Relaxed structures: NbSiO4

In NbSiO4, every Nb atom was replaced by Zr, Sn or Hf. Each began in the structure of NbSiO4, and the atoms and the lattice relaxed within its symmetry.

NbSiO4 (P2), relaxed in BLYP (SIESTA):
{"group": "P2", "cell": {"a": 5.64, "b": 6.49, "c": 9.179, "beta": 93.6}, "sites": [["Nb", "1a", 0, 0.9682, 0], ["Nb", "1b", 0, 0.3312, 0.5], ["Nb", "1c", 0.5, 0.3571, 0], ["O", "2e", 0.1032, 0.7965, 0.1621], ["O", "2e", 0.169, 0.5372, 0.3913], ["O", "2e", 0.2453, 0.1644, 0.9667], ["O", "2e", 0.257, 0.132, 0.5004], ["O", "2e", 0.4667, 0.5252, 0.1701], ["O", "2e", 0.4868, 0.8455, 0.3512], ["Si", "1d", 0.5, 0.9923, 0.5], ["Si", "2e", 0.3034, 0.6749, 0.2726]]}

ZrSiO4 (P2), unstable to distortion according to a learned potential, relaxed in BLYP (SIESTA):
{"group": "P2", "cell": {"a": 5.829, "b": 6.301, "c": 9.655, "beta": 91.99}, "sites": [["O", "2e", 0.0852, 0.823, 0.1689], ["O", "2e", 0.1011, 0.5011, 0.3528], ["O", "2e", 0.2458, 0.1802, 0.9476], ["O", "2e", 0.2775, 0.13, 0.5426], ["O", "2e", 0.422, 0.8254, 0.3684], ["O", "2e", 0.4293, 0.5432, 0.164], ["Si", "1d", 0.5, 0.9814, 0.5], ["Si", "2e", 0.2576, 0.6732, 0.2668], ["Zr", "1a", 0, 0.9874, 0], ["Zr", "1b", 0, 0.3081, 0.5], ["Zr", "1c", 0.5, 0.3709, 0]]}

SnSiO4 (P2), unstable to distortion according to a learned potential, relaxed in BLYP (SIESTA):
{"group": "P2", "cell": {"a": 5.551, "b": 6.129, "c": 9.487, "beta": 91.75}, "sites": [["O", "2e", 0.0309, 0.799, 0.169], ["O", "2e", 0.1122, 0.4527, 0.3293], ["O", "2e", 0.2458, 0.1877, 0.9188], ["O", "2e", 0.2898, 0.1378, 0.5765], ["O", "2e", 0.3657, 0.8335, 0.3798], ["O", "2e", 0.4672, 0.5902, 0.1602], ["Si", "1d", 0.5, 0.9888, 0.5], ["Si", "2e", 0.2445, 0.6681, 0.2605], ["Sn", "1a", 0, 0.9911, 0], ["Sn", "1b", 0, 0.299, 0.5], ["Sn", "1c", 0.5, 0.3832, 0]]}

HfSiO4 (P2), unstable to distortion according to a learned potential, relaxed in BLYP (SIESTA):
{"group": "P2", "cell": {"a": 5.789, "b": 6.253, "c": 9.617, "beta": 91.84}, "sites": [["Hf", "1a", 0, 0.9892, 0], ["Hf", "1b", 0, 0.3094, 0.5], ["Hf", "1c", 0.5, 0.369, 0], ["O", "2e", 0.0848, 0.8248, 0.1674], ["O", "2e", 0.0962, 0.501, 0.3518], ["O", "2e", 0.2462, 0.18, 0.9468], ["O", "2e", 0.2761, 0.1318, 0.5426], ["O", "2e", 0.422, 0.8247, 0.368], ["O", "2e", 0.4285, 0.5404, 0.163], ["Si", "1d", 0.5, 0.9819, 0.5], ["Si", "2e", 0.256, 0.6727, 0.2658]]}
